Computed properties of H4ZnCuO4 (Cm)

This crystal was built from H2CuO2 (Cmc21) by replacing 50% of the Cu by Zn in an ordered pattern.

Method
VASP relaxed the cell in rev-vdW-DF2, with PBE PAW potentials (H, O, Cu, Zn), a 520 eV cutoff, Gaussian smearing of 0.02 eV. That geometry also served for the hybrid HSE06 (VASP). A copy was also relaxed with the machine-learned potential SevenNet-0+D3(BJ).

Computing times, on virtual CPUs of a shared Intel Xeon server
Method | k-points | One run
rev-vdW-DF2 (VASP) | 9×9×5 | 2.9 min on 4 CPUs
r2SCAN+rVV10 (VASP) | 9×9×5 | 17 min on 4 CPUs
HSE06 (VASP) | 5×5×3 | 8.1 min on 16 CPUs
SevenNet-0+D3(BJ) | n/a | under 1 s on 1 CPU
One run is the wall time to compute the 10-atom cell from scratch, at fixed geometry with those k-points, plus any analysis of its bands, orbitals and charges, which differs between methods.

A machine-learned potential finds that this structure, once disturbed, distorts and gains at least 5 meV per atom. Bulk H4ZnCuO4 was computed with parallel spins. At its relaxed geometry under rev-vdW-DF2, one antiparallel start ends within 15 meV per magnetic atom, so the true order is left open.

Structure
The crystal is monoclinic (Cm). Its primitive cell in extended XYZ format, in Å:
10
Lattice="1.5013 -5.2424 -0.0458 1.5013 5.2424 0.0458 0 0.0488 5.4425" pbc="T T T"
H 1.501 0.057 3.215
H 1.501 -0.181 0.307
H 1.501 4.036 4.356
H 1.501 -3.905 1.486
O 1.501 0.494 4.099
O 1.501 -0.476 1.268
O 1.501 3.099 4.649
O 1.501 -3.008 1.894
Zn 1.501 -3.328 3.95
Cu 1.501 3.45 1.406

Properties
Method | Band gap (eV) | Formation energy (eV/atom) | Spin moment per atom (μB) | Volume per atom (Å³)
rev-vdW-DF2 | 0.29 | −1.019 | 0.10 | 8.57
HSE06 | 3.44 | n/a | 0.10 | n/a
SevenNet-0+D3(BJ) | n/a | −1.013 | n/a | 8.37

The rev-vdW-DF2 gap is so narrow that the bands may be crossed or inverted.

Stability
At 0 K, SevenNet-0+D3(BJ) finds it unstable against strain.